Relaxed structures: Ir2In3

Films of Ir2In3 with (0001) faces were cut to different thicknesses. Each has the bulk's composition, and bare surfaces. The in-plane lattice was held at the bulk's, and all atoms relaxed.

Ir2In3 (P-3m1), relaxed in r2SCAN+SOC (our DFT code):
{"group": "P-3m1", "cell": {"a": 4.514, "c": 5.511}, "sites": [["In", "1a", 0, 0, 0], ["In", "2d", "1/3", "2/3", 0.6429], ["Ir", "2d", "1/3", "2/3", 0.1485]]}

Ir2In3 (P-3m1), relaxed in LDA (SIESTA):
{"group": "P-3m1", "cell": {"a": 4.475, "c": 5.467}, "sites": [["In", "1a", 0, 0, 0], ["In", "2d", "1/3", "2/3", 0.6388], ["Ir", "2d", "1/3", "2/3", 0.1451]]}

The (0001) surface of Ir2In3 (P-3m1), 5.5 Å film, relaxed in r2SCAN (our DFT code):
5
Lattice="4.5089 0 0 -2.2544 3.9048 0 0 0 16.9336" pbc="T T F"
In 0 2.603 6.555
Ir 2.254 1.302 7.604
In 0 0 8.467
Ir 0 2.603 9.33
In 2.254 1.302 10.379

The (0001) surface of Ir2In3 (P-3m1), 5.5 Å film, relaxed in PBEsol (our DFT code):
5
Lattice="4.4899 0 0 -2.2449 3.8883 0 0 0 16.9336" pbc="T T F"
In 0 2.592 6.549
Ir 2.245 1.296 7.62
In 0 0 8.467
Ir 0 2.592 9.314
In 2.245 1.296 10.384

The (0001) surface of Ir2In3 (P-3m1), 5.5 Å film, relaxed in r2SCAN+SOC (our DFT code):
5
Lattice="4.5139 0 0 -2.2569 3.9091 0 0 0 16.9336" pbc="T T F"
In 0 2.606 6.55
Ir 2.257 1.303 7.608
In 0 0 8.467
Ir 0 2.606 9.326
In 2.257 1.303 10.384

The (0001) surface of Ir2In3 (P-3m1), 5.5 Å film, relaxed in LDA (SIESTA):
5
Lattice="4.4746 0 0 -2.2373 3.8751 0 0 0 16.9336" pbc="T T F"
In 0 2.583 6.511
Ir 2.237 1.292 7.626
In 0 0 8.467
Ir 0 2.583 9.308
In 2.237 1.292 10.422

The (0001) surface of Ir2In3 (P-3m1), 11.0 Å film, relaxed in r2SCAN (our DFT code):
10
Lattice="4.5089 0 0 -2.2544 3.9048 0 0 0 22.429" pbc="T T F"
In 0 2.603 6.509
Ir 2.254 1.302 7.638
In 0 0 8.429
Ir 0 2.603 9.326
In 2.254 1.302 10.383
In 0 2.603 12.046
Ir 2.254 1.302 13.103
In 0 0 14
Ir 0 2.603 14.792
In 2.254 1.302 15.92

The (0001) surface of Ir2In3 (P-3m1), 11.0 Å film, relaxed in PBEsol (our DFT code):
10
Lattice="4.4899 0 0 -2.2449 3.8883 0 0 0 22.429" pbc="T T F"
In 0 2.592 6.523
Ir 2.245 1.296 7.66
In 0 0 8.443
Ir 0 2.592 9.325
In 2.245 1.296 10.393
In 0 2.592 12.036
Ir 2.245 1.296 13.104
In 0 0 13.986
Ir 0 2.592 14.769
In 2.245 1.296 15.906

The (0001) surface of Ir2In3 (P-3m1), 11.0 Å film, relaxed in r2SCAN+SOC (our DFT code):
10
Lattice="4.5139 0 0 -2.2569 3.9091 0 0 0 22.429" pbc="T T F"
In 0 2.606 6.508
Ir 2.257 1.303 7.644
In 0 0 8.426
Ir 0 2.606 9.321
In 2.257 1.303 10.387
In 0 2.606 12.042
Ir 2.257 1.303 13.108
In 0 0 14.003
Ir 0 2.606 14.785
In 2.257 1.303 15.922

The (0001) surface of Ir2In3 (P-3m1), 11.0 Å film, relaxed in LDA (SIESTA):
10
Lattice="4.4746 0 0 -2.2373 3.8751 0 0 0 22.429" pbc="T T F"
In 0 2.583 6.509
Ir 2.237 1.292 7.677
In 0 0 8.457
Ir 0 2.583 9.319
In 2.237 1.292 10.416
In 0 2.583 12.013
Ir 2.237 1.292 13.11
In 0 0 13.972
Ir 0 2.583 14.752
In 2.237 1.292 15.92

The (0001) surface of Ir2In3 (P-3m1), 16.5 Å film, relaxed in r2SCAN (our DFT code):
15
Lattice="4.5089 0 0 -2.2544 3.9048 0 0 0 27.9245" pbc="T T F"
In 0 2.603 6.509
Ir 2.254 1.302 7.65
In 0 0 8.433
Ir 0 2.603 9.298
In 2.254 1.302 10.391
In 0 2.603 12.027
Ir 2.254 1.302 13.098
In 0 0 13.962
Ir 0 2.603 14.826
In 2.254 1.302 15.897
In 0 2.603 17.533
Ir 2.254 1.302 18.627
In 0 0 19.491
Ir 0 2.603 20.274
In 2.254 1.302 21.416

The (0001) surface of Ir2In3 (P-3m1), 16.5 Å film, relaxed in PBEsol (our DFT code):
15
Lattice="4.4899 0 0 -2.2449 3.8883 0 0 0 27.9245" pbc="T T F"
In 0 2.592 6.536
Ir 2.245 1.296 7.685
In 0 0 8.459
Ir 0 2.592 9.311
In 2.245 1.296 10.413
In 0 2.592 12.031
Ir 2.245 1.296 13.115
In 0 0 13.962
Ir 0 2.592 14.81
In 2.245 1.296 15.894
In 0 2.592 17.511
Ir 2.245 1.296 18.613
In 0 0 19.466
Ir 0 2.592 20.24
In 2.245 1.296 21.389

The (0001) surface of Ir2In3 (P-3m1), 16.5 Å film, relaxed in r2SCAN+SOC (our DFT code):
15
Lattice="4.5139 0 0 -2.2569 3.9091 0 0 0 27.9245" pbc="T T F"
In 0 2.606 6.506
Ir 2.257 1.303 7.657
In 0 0 8.432
Ir 0 2.606 9.296
In 2.257 1.303 10.396
In 0 2.606 12.025
Ir 2.257 1.303 13.109
In 0 0 13.962
Ir 0 2.606 14.816
In 2.257 1.303 15.9
In 0 2.606 17.528
Ir 2.257 1.303 18.628
In 0 0 19.493
Ir 0 2.606 20.268
In 2.257 1.303 21.418

The (0001) surface of Ir2In3 (P-3m1), 16.5 Å film, relaxed in LDA (SIESTA):
15
Lattice="4.4746 0 0 -2.2373 3.8751 0 0 0 27.9245" pbc="T T F"
In 0 2.583 6.53
Ir 2.237 1.292 7.707
In 0 0 8.486
Ir 0 2.583 9.32
In 2.237 1.292 10.444
In 0 2.583 12.014
Ir 2.237 1.292 13.138
In 0 0 13.962
Ir 0 2.583 14.787
In 2.237 1.292 15.911
In 0 2.583 17.48
Ir 2.237 1.292 18.605
In 0 0 19.439
Ir 0 2.583 20.217
In 2.237 1.292 21.394

The (0001) surface of Ir2In3 (P-3m1), 22.0 Å film, relaxed in r2SCAN (our DFT code):
20
Lattice="4.5089 0 0 -2.2544 3.9048 0 0 0 33.42" pbc="T T F"
In 0 2.603 6.499
Ir 2.254 1.302 7.637
In 0 0 8.424
Ir 0 2.603 9.29
In 2.254 1.302 10.384
In 0 2.603 12.011
Ir 2.254 1.302 13.099
In 0 0 13.962
Ir 0 2.603 14.796
In 2.254 1.302 15.904
In 0 2.603 17.516
Ir 2.254 1.302 18.624
In 0 0 19.458
Ir 0 2.603 20.321
In 2.254 1.302 21.409
In 0 2.603 23.036
Ir 2.254 1.302 24.13
In 0 0 24.996
Ir 0 2.603 25.783
In 2.254 1.302 26.921

The (0001) surface of Ir2In3 (P-3m1), 22.0 Å film, relaxed in PBEsol (our DFT code):
20
Lattice="4.4899 0 0 -2.2449 3.8883 0 0 0 33.42" pbc="T T F"
In 0 2.592 6.54
Ir 2.245 1.296 7.685
In 0 0 8.463
Ir 0 2.592 9.316
In 2.245 1.296 10.419
In 0 2.592 12.028
Ir 2.245 1.296 13.128
In 0 0 13.974
Ir 0 2.592 14.794
In 2.245 1.296 15.914
In 0 2.592 17.506
Ir 2.245 1.296 18.626
In 0 0 19.446
Ir 0 2.592 20.292
In 2.245 1.296 21.392
In 0 2.592 23.001
Ir 2.245 1.296 24.104
In 0 0 24.957
Ir 0 2.592 25.734
In 2.245 1.296 26.88

The (0001) surface of Ir2In3 (P-3m1), 22.0 Å film, relaxed in r2SCAN+SOC (our DFT code):
20
Lattice="4.5139 0 0 -2.2569 3.9091 0 0 0 33.42" pbc="T T F"
In 0 2.606 6.501
Ir 2.257 1.303 7.647
In 0 0 8.425
Ir 0 2.606 9.29
In 2.257 1.303 10.391
In 0 2.606 12.011
Ir 2.257 1.303 13.11
In 0 0 13.963
Ir 0 2.606 14.789
In 2.257 1.303 15.908
In 0 2.606 17.512
Ir 2.257 1.303 18.631
In 0 0 19.457
Ir 0 2.606 20.31
In 2.257 1.303 21.409
In 0 2.606 23.029
Ir 2.257 1.303 24.13
In 0 0 24.995
Ir 0 2.606 25.773
In 2.257 1.303 26.919

The (0001) surface of Ir2In3 (P-3m1), 22.0 Å film, relaxed in LDA (SIESTA):
20
Lattice="4.4746 0 0 -2.2373 3.8751 0 0 0 33.42" pbc="T T F"
In 0 2.583 6.546
Ir 2.237 1.292 7.72
In 0 0 8.502
Ir 0 2.583 9.337
In 2.237 1.292 10.463
In 0 2.583 12.024
Ir 2.237 1.292 13.162
In 0 0 13.986
Ir 0 2.583 14.784
In 2.237 1.292 15.939
In 0 2.583 17.481
Ir 2.237 1.292 18.636
In 0 0 19.434
Ir 0 2.583 20.258
In 2.237 1.292 21.396
In 0 2.583 22.957
Ir 2.237 1.292 24.083
In 0 0 24.918
Ir 0 2.583 25.7
In 2.237 1.292 26.874
